Crystal record: V4Ga2PN (P-6m2)

V4Ga2PN was built from V2GaN (P63/mmc) by making a 2 + 2 superlattice of N and P (0001) planes (on the ordered crystal's own axes).

Method
The geometry is from PBE (Quantum ESPRESSO, 50 Ry cutoff) under symmetry constraints. Single-point runs followed with SCAN (VASP).

Computing times, on virtual CPUs of a shared server
Method | k-points | One run
PBE (Quantum ESPRESSO) | 11×11×1 | 3 min on 8 CPUs
SCAN (VASP) | 11×11×1 | not given
One run is the wall time to compute the 16-atom cell from scratch, at fixed geometry with those k-points, plus any analysis of its bands, orbitals and charges, which differs between methods.

The density of states is a broadened average over interpolated bands, and can be 20% or more from the value at the Fermi level itself. The formation energy's elemental references include orthorhombic P.

Structure
Hexagonal, P-6m2 (No. 187), with a = 3.102 Å, c = 25.532 Å
P 2g (0, 0, 0.1321)
N 2g (0, 0, 0.3821)
V 2h (1/3, 2/3, 0.0776), 2h (1/3, 2/3, 0.4193), 2i (2/3, 1/3, 0.1869), 2i (2/3, 1/3, 0.3446)
Ga 2h (1/3, 2/3, 0.2642), 1e (2/3, 1/3, 0), 1f (2/3, 1/3, 1/2)

Properties
Method | Formation energy (eV/atom) | Volume per atom (Å³) | Density of states within 0.4 eV of E_F (states/eV per atom)
PBE | −0.529 | 13.30 | 0.82
SCAN | n/a | n/a | 0.71

It has no band gap in PBE, and the states at the Fermi level are mainly V d. The machine-learned potential PET-MAD-S 1.6 has no result, as it relaxes the crystal to another structure.